Relaxed structures: PbS2

In PbS2, a fraction x of the S atoms was replaced by Se. Every composition used one cell of 12 atoms with 8 of these sites, and the atoms and the lattice relaxed.

PbS2 (Fd-3m), relaxed in r2SCAN (our DFT code):
{"group": "Fd-3m", "origin": 2, "cell": {"a": 10.825}, "sites": [["Pb", "16c", 0, 0, 0], ["S", "32e", 0.0019, 0.0019, 0.2481]]}

PbS2 (Fd-3m), relaxed in LDA (CP2K):
{"group": "Fd-3m", "origin": 2, "cell": {"a": 10.496}, "sites": [["Pb", "16c", 0, 0, 0], ["S", "32e", 0.0011, 0.0011, 0.7489]]}

Pb4Se3S5 (Cm), relaxed in PBEsol (our DFT code):
{"group": "Cm", "cell": {"a": 13.147, "b": 7.804, "c": 7.42, "beta": 123.59}, "sites": [["Pb", "2a", 0.1225, 0.5, 0.8707], ["Pb", "2a", 0.1249, 0.5, 0.3753], ["Pb", "4b", 0.3747, 0.2476, 0.3723], ["S", "2a", 0.3794, 0, 0.1257], ["S", "4b", 0.1209, 0.2538, 0.6188], ["S", "4b", 0.1274, 0.2556, 0.1266], ["Se", "2a", 0.3659, 0, 0.6358], ["Se", "2a", 0.3802, 0.5, 0.1025], ["Se", "2a", 0.3811, 0.5, 0.6546]]}

Pb4Se3S5 (Cm), relaxed in HSE06 (our DFT code):
{"group": "Cm", "cell": {"a": 13.292, "b": 7.864, "c": 7.677, "beta": 124.6}, "sites": [["Pb", "2a", 0.1236, 0.5, 0.8721], ["Pb", "2a", 0.1242, 0.5, 0.3742], ["Pb", "4b", 0.3747, 0.2487, 0.3728], ["S", "2a", 0.3803, 0, 0.1398], ["S", "4b", 0.1187, 0.2628, 0.617], ["S", "4b", 0.1297, 0.2635, 0.1287], ["Se", "2a", 0.3693, 0, 0.6256], ["Se", "2a", 0.378, 0.5, 0.1185], ["Se", "2a", 0.3782, 0.5, 0.6329]]}

Pb4Se5S3 (Cm), relaxed in PBEsol (our DFT code):
{"group": "Cm", "cell": {"a": 13.529, "b": 7.364, "c": 7.886, "beta": 124.9}, "sites": [["Pb", "2a", 0.1218, 0.5, 0.3728], ["Pb", "2a", 0.1255, 0.5, 0.8743], ["Pb", "4b", 0.3747, 0.2499, 0.3784], ["S", "2a", 0.3668, 0.5, 0.6146], ["S", "2a", 0.3777, 0, 0.137], ["S", "2a", 0.3808, 0, 0.6275], ["Se", "2a", 0.3811, 0.5, 0.1172], ["Se", "4b", 0.1196, 0.2237, 0.1209], ["Se", "4b", 0.1288, 0.2213, 0.6289]]}

Pb4Se5S3 (Cm), relaxed in HSE06 (our DFT code):
{"group": "Cm", "cell": {"a": 13.541, "b": 7.755, "c": 7.947, "beta": 125.26}, "sites": [["Pb", "2a", 0.3754, 0, 0.623], ["Pb", "2a", 0.3771, 0, 0.1263], ["Pb", "4b", 0.1251, 0.2511, 0.6241], ["S", "2a", 0.1181, 0.5, 0.8502], ["S", "2a", 0.1194, 0.5, 0.3842], ["S", "2a", 0.1333, 0, 0.399], ["Se", "2a", 0.1239, 0, 0.875], ["Se", "4b", 0.3734, 0.2544, 0.3716], ["Se", "4b", 0.3779, 0.2537, 0.8755]]}

Pb4Se5S3 (Cm), relaxed in LDA (CP2K):
{"group": "Cm", "cell": {"a": 13.139, "b": 7.429, "c": 7.721, "beta": 125.21}, "sites": [["Pb", "2a", 0.1219, 0.5, 0.8736], ["Pb", "2a", 0.1248, 0.5, 0.3781], ["Pb", "4b", 0.3751, 0.2494, 0.3758], ["S", "2a", 0.3723, 0.5, 0.6174], ["S", "2a", 0.3747, 0, 0.6199], ["S", "2a", 0.3767, 0, 0.1336], ["Se", "2a", 0.3816, 0.5, 0.1168], ["Se", "4b", 0.1166, 0.2318, 0.1198], ["Se", "4b", 0.1323, 0.2309, 0.6347]]}

Pb2Se3S (R-3m), relaxed in PBEsol (our DFT code):
{"group": "R-3m", "cell": {"a": 7.613, "c": 19.515}, "sites": [["Pb", "3a", 0, 0, 0], ["Pb", "9d", 0, 0.5, 0.5], ["S", "6c", 0, 0, 0.2457], ["Se", "18h", 0.0227, 0.5114, 0.2519]]}

Pb2Se3S (R-3m), relaxed in HSE06 (our DFT code):
{"group": "R-3m", "cell": {"a": 7.815, "c": 19.629}, "sites": [["Pb", "3a", 0, 0, 0], ["Pb", "9d", 0, 0.5, 0.5], ["S", "6c", 0, 0, 0.2409], ["Se", "18h", 0.0033, 0.5016, 0.2501]]}

PbSe2 (Fd-3m), relaxed in r2SCAN (our DFT code):
{"group": "Fd-3m", "origin": 2, "cell": {"a": 11.25}, "sites": [["Pb", "16c", 0, 0, 0], ["Se", "32e", 0.0015, 0.0015, 0.7485]]}

PbSe2 (Fd-3m), relaxed in PBEsol (our DFT code):
{"group": "Fd-3m", "origin": 2, "cell": {"a": 10.893}, "sites": [["Pb", "16c", 0, 0, 0], ["Se", "32e", 0.0102, 0.0102, 0.7398]]}

PbSe2 (Fd-3m), relaxed in HSE06 (our DFT code):
{"group": "Fd-3m", "origin": 2, "cell": {"a": 11.257}, "sites": [["Pb", "16c", 0, 0, 0], ["Se", "32e", 0.0008, 0.0008, 0.2492]]}
